Computed properties of CoFe8Pt3 (P2/m)

CoFe8Pt3 was derived from MnFe8Pt3 (P2/m; itself made from Fe3Pt by substitution) by replacing Mn by Co.

PBEsol: plane-wave DFT, gave the structure
PET-OMat-S: machine-learned potential, relaxed for itself

Computing times, on virtual CPUs of a shared AMD EPYC server
Method | k-points | One run
PBEsol | 6×8×4 | 2.6 min on 2 CPUs
PET-OMat-S | n/a | under 1 s on 1 CPU
PBEsol+DMFT (w2dynamics) | 10×8×4 | not given
One run is the wall time to compute the 12-atom cell from scratch, at fixed geometry with those k-points, plus any analysis of its bands, orbitals and charges, which differs between methods. DMFT's k-points and times are for primitive cells, which can have fewer atoms, and one run covers its bands and all the iterations of its loop.

The density of states is a broadened average over interpolated bands, and can be 20% or more from the value at the Fermi level itself. Bulk CoFe8Pt3 was computed with parallel spins. At its relaxed geometry under PBEsol, the lower of two antiparallel starts ends within 15 meV per magnetic atom, so the true order is left open.

The crystal is monoclinic (P2/m). Its primitive cell in POSCAR format:
CoFe8Pt3
1.0
5.1549 0 -0.0328
0 3.6831 0
-2.6273 0 7.7933
Co Fe Pt
1 8 3
Direct
0 0.5 0.5
0.333 0 0.6636
0.5 0.5 0.5
0.6814 0.5 0.8399
0.667 0 0.3364
0.8268 0.5 0.1757
0 0 0
0.1732 0.5 0.8243
0.3186 0.5 0.1601
0.8355 0 0.6665
0.1645 0 0.3335
0.5 0 0

Property | PBEsol | PET-OMat-S
Formation energy (eV/atom) | −0.049 | −0.091
Spin moment per atom (μB) | 1.93 | n/a
Volume per atom (Å³) | 12.30 | 12.91
Bulk modulus (GPa) | 192 | 131
Density of states within 0.4 eV of E_F (states/eV per atom) | 1.16 | n/a
Shear modulus (GPa) | 73 | 55
Debye temperature from elasticity (K) | 352 | 308
Highest phonon at Γ (cm⁻¹) | 287 | 263

It has no band gap in PBEsol, and the states at the Fermi level are mainly Fe d. The hybrid HISS in a DFT program has no result, as it relaxes the crystal to another structure. The hybrid HSE06 in a DFT program has no result, as it relaxes the crystal to another structure. Dynamical mean-field theory (PBEsol+DMFT in w2dynamics; U = 7.3 eV and J = 0.88 eV on Co d; U = 6.6 eV and J = 0.82 eV on Fe d) describes the paramagnet at 600 K. Such results depend on U and J. The paramagnet is a metal whose carriers scatter off the localised d electrons of Fe, so no mass enhancement is given. It has unscreened d moments of up to 2.1 μB.

At 0 K, PBEsol finds no imaginary vibration at the zone centre.